Relaxed structures: Co2FeSi

One point defect at a time was put into Co2FeSi: Si-on-Fe antisite; Co vacancy. The perfect cell has 32 atoms. Its lattice was held, and the atoms relaxed.

A neutral Si-on-Fe antisite in Co2FeSi (Fm-3m), 32-atom cell, spin-polarized, relaxed in PBE (VASP):
{"group": "Fm-3m", "cell": {"a": 11.238}, "sites": [["Co", "32f", 0.1225, 0.1225, 0.1225], ["Co", "32f", 0.1255, 0.1255, 0.3745], ["Fe", "4b", 0, 0, 0.5], ["Fe", "24d", 0, 0.25, 0.25], ["Si", "4a", 0, 0, 0], ["Si", "8c", 0.25, 0.25, 0.25], ["Si", "24e", 0, 0, 0.2527]]}

A neutral Co vacancy in Co2FeSi (Fm-3m), 32-atom cell, spin-polarized, relaxed in PBE (VASP):
{"group": "F-43m", "cell": {"a": 11.238}, "sites": [["Co", "4a", 0, 0, 0], ["Co", "4b", 0, 0, 0.5], ["Co", "4c", 0.25, 0.25, 0.25], ["Co", "24f", 0, 0, 0.2511], ["Co", "24g", 0.0023, 0.25, 0.25], ["Fe", "16e", 0.1246, 0.1246, 0.1246], ["Fe", "16e", 0.1318, 0.1318, 0.6318], ["Si", "16e", 0.124, 0.124, 0.376], ["Si", "16e", 0.1274, 0.1274, 0.8726]]}
